Computed properties of Rb3NaAu2P2 (Pm)

This crystal was derived from K3NaAu2Sb2 (Pm) by replacing K by Rb, then replacing Sb by Bi, then replacing Bi by P.

Structure relaxed by HSE06 in the program VASP. Relaxed separately: r2SCAN (VASP) and the machine-learned potential PET-MAD-S 1.6.

Computing times, on virtual CPUs of a shared Intel Xeon server
Method | k-points | One run
HSE06 (VASP) | 3×3×3 | 6.4 min on 6 CPUs
r2SCAN (VASP) | 4×4×4 | 3.9 min on 1 CPU
r2SCAN+D3(BJ) (VASP) | 4×4×4 | 6.3 min on 1 CPU
r2SCANh (VASP) | 3×2×2 | 93 s on 4 CPUs
PET-MAD-S 1.6 | n/a | under 1 s on 1 CPU
One run is the wall time to compute the 8-atom cell from scratch, at fixed geometry with those k-points, plus any analysis of its bands, orbitals and charges, which differs between methods. Semilocal runs correct the energies, forces and stresses of HSE06 (VASP) for a coarse k-mesh, and a single run's time leaves them out.

A machine-learned potential finds that this structure, once disturbed, distorts and gains at least 14 meV per atom. The formation energy's elemental references include orthorhombic P. The HSE06 k-mesh is coarse, which can put its gap about 0.05 eV off.

The crystal is monoclinic (Pm). Its primitive cell in JSON:
{"lattice_angstrom": [[-6.4235, 0.0, -0.1246], [0.0, 6.2445, 0.0], [1.6917, 0.0, -5.9762]], "species": ["Na", "Rb", "Rb", "Rb", "P", "P", "Au", "Au"], "fractional": [[0.3566, 0.5, 0.3545], [0.0131, 0.0, 0.0212], [0.6584, 0.0, 0.3536], [0.952, 0.5, 0.6494], [0.2345, 0.0, 0.576], [0.6724, 0.5, 0.0791], [0.4651, 0.2486, 0.8209], [0.4651, 0.7514, 0.8209]]}

Property | HSE06 | r2SCAN | PET-MAD-S 1.6
Band gap (eV) | 1.30 | 1.01 | n/a
Formation energy (eV/atom) | −0.452 | −0.539 | −0.535
Volume per atom (Å³) | 30.13 | 29.57 | 29.25
Harmonic-mean electron mass (m_e) | n/a | 0.360 | n/a
Harmonic-mean hole mass (m_e) | n/a | 1.50 | n/a

In HSE06 the gap is indirect. LDA in the program GPAW disagrees on the band gap, giving 0.65 eV. MS1 in the program VASP has no result, as its relaxation didn't settle in 14 steps.

At 0 K, PET-MAD-S 1.6 finds it unstable against strain.